Ru3Ir2Co7 (P3m1)

This crystal was derived from Ru3Rh2Co7 (P3m1; itself made from Co by substitution) by replacing Rh by Ir.

We optimised the atoms and lattice with plane-wave r2SCAN in VASP, keeping the symmetry. For comparison we relaxed it with PBEsol (Quantum ESPRESSO) and the machine-learned potential PET-OMat-S.

Computing times, on virtual CPUs of a shared Intel Xeon server
Method | k-points | One run
r2SCAN (VASP) | 14×14×1 | not given
PBEsol (Quantum ESPRESSO) | 14×14×1 | 5.8 min on 8 CPUs
PET-OMat-S | n/a | under 1 s on 1 CPU
One run is the wall time to compute the 12-atom cell from scratch, at fixed geometry with those k-points, plus any analysis of its bands, orbitals and charges, which differs between methods.

r2SCAN tends to overstate a metal's moments. The spins were started parallel, and another order may lie lower.

The crystal is trigonal (P3m1). Its primitive cell in POSCAR format:
Ru3Ir2Co7
1.0
2.6327 0 0
-1.3163 2.28 0
0 0 24.6591
Co Ru Ir
7 3 2
Direct
0.6667 0.3333 0.1252
0.6667 0.3333 0.2933
0.6667 0.3333 0.4649
0.3333 0.6667 0.5425
0.6667 0.3333 0.6204
0.3333 0.6667 0.8765
0.6667 0.3333 0.9534
0.3333 0.6667 0.2092
0.3333 0.6667 0.7052
0.6667 0.3333 0.7909
0.3333 0.6667 0.0397
0.3333 0.6667 0.3788

At 0 K, PET-OMat-S finds no imaginary vibration at the zone centre. In r2SCAN it is unstable against its elements.

Formation energy (eV/atom): r2SCAN gives 0.100, PBEsol gives 0.104, PET-OMat-S gives 0.085
Spin moment per atom (μB): r2SCAN gives 1.16, PBEsol gives 0.87
Volume per atom (Å³): r2SCAN gives 12.33, PBEsol gives 11.94, PET-OMat-S gives 12.40
Bulk modulus (GPa): PET-OMat-S gives 210

It has no band gap in r2SCAN. In VASP, PBEsol gives a spin moment per atom of 0.77 μB (while in Quantum ESPRESSO it gives 0.87 μB).